Cubic Mg4Ni3AgSb4 from first principles

Mg4Ni3AgSb4 was modelled from MgNiSb (F-43m) by replacing 25% of the Ni by Ag in an ordered pattern.

The geometry is from PBEsol (VASP, 450 eV cutoff) under symmetry constraints. Values from the machine-learned potential PET-OMAD-S follow a separate relaxation.

Computing times, on virtual CPUs of a shared Intel Xeon server
Method | k-points | One run
PBEsol (VASP) | 5×5×5 | 75 s on 1 CPU
PET-OMAD-S | n/a | under 1 s on 1 CPU
One run is the wall time to compute the 12-atom cell from scratch, at fixed geometry with those k-points, plus any analysis of its bands, orbitals and charges, which differs between methods.

The properties listed below are for a state with no moment on Ni. The thermal expansion is from quasi-harmonic theory to first order, for the perfect crystal. Against 85 measured crystals, PBEsol's mean coefficient was typically 8% off in insulators and 12% in metals, mostly too low, and one time in ten a quarter off or more. The phonons were computed in supercells, with k-meshes of their own and a smearing of 0.3 eV. The learned potential's expansion is only a rough guide: typically 10% off PBEsol's, and at times a third or more. A metal's electrons add a small part, which the learned potential leaves out. The heat capacity is that of harmonic phonons and any free electrons at the static lattice, with the work of expansion. Against 97 measured crystals, PBEsol's heat capacity was typically 1.5% off, and one time in ten 5% or more.

data_Mg4Ni3AgSb4
_symmetry_space_group_name_H-M 'P-43m'
_symmetry_Int_Tables_number 215
_cell_length_a 6.123
_cell_length_b 6.123
_cell_length_c 6.123
_cell_angle_alpha 90
_cell_angle_beta 90
_cell_angle_gamma 90
loop_
_atom_site_label
_atom_site_fract_x
_atom_site_fract_y
_atom_site_fract_z
Mg1 0.2462 0.2462 0.7538
Ag1 0.5 0.5 0.5
Ni1 0 0 0.5
Sb1 0.2382 0.2382 0.2382

Property | PBEsol | PET-OMAD-S
Formation energy (eV/atom) | −0.386 | n/a
Volume per atom (Å³) | 19.13 | 19.15
Mean linear thermal expansion coefficient at 300 K (10⁻⁶/K) | 13.9 | 13.7
Heat capacity at constant pressure at 300 K (J/(K·mol of atoms)) | 24.2 | 24.0

It has no band gap in PBEsol, and the states at the Fermi level are mainly Ni d and Sb p.

At 0 K, PBEsol finds no imaginary vibration at the zone centre.